Orthorhombic Sc4CuAgGa6 from first principles

Sc4CuAgGa6 was derived from Sc2CuGa3 (Pmm2) by replacing 50% of the Cu by Ag in an ordered pattern.

r2SCAN: meta-GGA DFT, gave the structure
HSE06: hybrid DFT, relaxed for itself
PBEsol: plane-wave DFT, relaxed for itself
MACE-MPA-0: machine-learned potential, relaxed for itself

Computing times, on virtual CPUs of a shared AMD EPYC server
Method | k-points | One run
r2SCAN | 6×6×6 | 2.6 min on 1 CPU
PBEsol | 6×6×6 | 2.4 min on 1 CPU
r2SCAN (second run) | 6×6×6 | 95 s on 1 CPU
HSE06 | 6×6×6 | 2.2 min on 8 CPUs
MACE-MPA-0 | n/a | under 1 s on 1 CPU
One run is the wall time to compute the 12-atom cell from scratch, at fixed geometry with those k-points, plus any analysis of its bands, orbitals and charges, which differs between methods.

HSE06 tends to make a metal's bands too wide and its moments too large, so a GGA is often nearer to measurement. The density of states is a broadened average over interpolated bands, and can be 20% or more from the value at the Fermi level itself.

Orthorhombic, Fmm2 (No. 42), with a = 6.510 Å, b = 8.649 Å, c = 14.932 Å
Sc 8d (0.250, 0, 0.2540), 8b (1/4, 1/4, 0.4991)
Ag 4a (0, 0, 0.0874)
Cu 4a (0, 0, 0.5856)
Ga 4a (0, 0, 0.9182), 4a (0, 0, 0.4240), 8c (0, 0.259, 0.1654), 8c (0, 0.248, 1/3)

At 0 K, r2SCAN finds it unstable, with imaginary vibration at the zone centre (down to 57i cm⁻¹).

Method | Formation energy (eV/atom) | Volume per atom (Å³) | Density of states within 0.4 eV of E_F (states/eV per atom)
r2SCAN | −0.584 | 17.51 | 0.50
HSE06 | −0.578 | 17.73 | 0.42
PBEsol | −0.576 | 17.08 | 0.54
MACE-MPA-0 | −0.534 | 17.85 | n/a

It has no band gap in r2SCAN, and the states at the Fermi level are mainly Sc d. It has none in HSE06 either.